Hexagonal WRh5 from first principles

WRh5 was derived from WRu5 (P-62m) by replacing Ru by Rh.

Method
We optimised the atoms and lattice with plane-wave r2SCAN in our DFT code, keeping the symmetry. For comparison we relaxed it with the hybrid HSE06 (our DFT code).

Computing times, on virtual CPUs of a shared AMD EPYC server
Method | k-points | One run
r2SCAN (our DFT code) | 9×9×8 | 63 s on 1 CPU
TM (VASP) | 9×9×8 | not given
r2SCAN+SOC (our DFT code) | 9×9×8 | 2.2 min on 1 CPU
HISS (our DFT code) | 7×7×7 | 69 s on 4 CPUs
HSE06 (our DFT code) | 7×7×7 | 63 s on 4 CPUs
PBEsol+DMFT (w2dynamics) | 14×14×14 | not given
One run is the wall time to compute the 6-atom cell from scratch, at fixed geometry with those k-points, plus any analysis of its bands, orbitals and charges, which differs between methods. DMFT's k-points and times are for primitive cells, which can have fewer atoms, and one run covers its bands and all the iterations of its loop.

The plasma energy is the unscreened one, from the bands' slopes on the Fermi surface, which was sampled on a fine grid of its own, and not on the k-mesh. It is not the plasmon's energy, which is shifted by transitions between bands. Among metals that have been measured, Drude fits to optical data mostly come within 10% of such values for simple and noble metals. They are up to about 40% lower for transition metals and their compounds, and lower still for strongly correlated ones. The mean over directions is a root mean square. Spin-orbit coupling can matter with W: in tests on metals with 5d elements, it lowered the plasma energy by 5% typically and 17% at most. The resistivity is only the part that phonons cause in a perfect, ordered crystal, by the Boltzmann equation with harmonic phonons and no thermal expansion. In tests, half of 74 compounds measured 1.1 to 2 times r2SCAN's value, or 1.2 to 2.1 times PBEsol's, in part from their defects. A quarter measured more, carbides often several times as much, and a few about a third less than was computed. Spin-orbit coupling is left out, and can matter with W: in tests with Ta, W, Re, Ir and Pt, leaving it out put the resistivity 4 to 36% low. The mean over directions is the inverse of the mean conductivity, and is near a polycrystal's value. HSE06 tends to make a metal's bands too wide and its moments too large, so a GGA is often nearer to measurement.

Structure
The crystal is hexagonal, P-62m (No. 189), with a = 4.719 Å, c = 4.340 Å. Its sites are Rh 2c (1/3, 2/3, 0), 3g (0, 0.6644, 1/2); W 1a (0, 0, 0).

Properties
Method | Formation energy (eV/atom) | Volume per atom (Å³) | Resistivity from phonons at 300 K (mean over directions), in μΩ cm | Drude plasma energy (mean over directions), in eV
r2SCAN | −0.183 | 13.95 | 16.6 | 5.20
HSE06 | −0.230 | 13.72 | n/a | n/a

It has no band gap in r2SCAN, and the states at the Fermi level are mainly Rh d. It has none in HISS or HSE06 either. Dynamical mean-field theory (PBEsol+DMFT in w2dynamics; U = 4.5 eV and J = 0.67 eV on Rh d) describes the paramagnet at 600 K. Such results depend on U and J. The paramagnet is a Fermi liquid. It has a mass enhancement of 1.2 and no large unscreened d moment.

Stability
At 0 K, r2SCAN finds no imaginary vibration in a supercell of 162 atoms.